Crystal record: KFeO3 (R-3m)

This crystal was modelled from KRuO3 (R-3m) by replacing Ru by Fe.

VASP relaxed the cell in r2SCAN, with PBE PAW potentials (O, K_sv, Fe), a 520 eV cutoff, Gaussian smearing of 0.1 eV. A copy was also relaxed with the machine-learned potential PET-OMat-S.

Computing times, on virtual CPUs of a shared Intel Xeon server
Method | k-points | One run
r2SCAN (VASP) | 7×7×7 | not given
SCAN+rVV10 (VASP) | 7×7×7 | not given
PET-OMat-S | n/a | under 1 s on 1 CPU
PBEsol+DMFT (w2dynamics) | 8×8×8 | 9.6 min on 8 CPUs
One run is the wall time to compute the 10-atom cell from scratch, at fixed geometry with those k-points, plus any analysis of its bands, orbitals and charges, which differs between methods. DMFT's k-points and times are for primitive cells, which can have fewer atoms, and one run covers its bands and all the iterations of its loop.

A machine-learned potential finds that this structure, once disturbed, distorts and gains at least 53 meV per atom. The properties listed below are for a state with no moment on Fe. The density of states is a broadened average over interpolated bands, and can be 20% or more from the value at the Fermi level itself.

The crystal is trigonal, R-3m (No. 166, hexagonal axes), with a = 5.037 Å, c = 17.272 Å. Its sites are O 18h (0.5006, 0.0011, 0.0647); K 6c (0, 0, 0.1252); Fe 6c (0, 0, 0.3338).

At 0 K, PET-OMat-S finds it unstable, with imaginary vibration at the zone centre (down to 154i cm⁻¹).

Property | Method and value
Formation energy (eV/atom) | r2SCAN gives −1.293
Volume per atom (Å³) | r2SCAN gives 12.65, PET-OMat-S gives 14.31
Bulk modulus (GPa) | PET-OMat-S gives 43
Density of states within 0.4 eV of E_F (states/eV per atom) | r2SCAN gives 0.37

It has no band gap in r2SCAN, and the states at the Fermi level are mainly Fe d and O p. The hybrid HSE06 in the program VASP has no result, as it failed a test of convergence. Dynamical mean-field theory (PBEsol+DMFT in w2dynamics; U = 7.2 eV and J = 0.82 eV on Fe d; a static U of 8 eV on O p) describes the paramagnet at 600 K. Such results depend on U and J, and some true Mott insulators stay metals. The paramagnet is a metal whose quasiparticles are damped, so its mass enhancement is rough. It has a mass enhancement of 2.0 and unscreened d moments of up to 0.9 μB.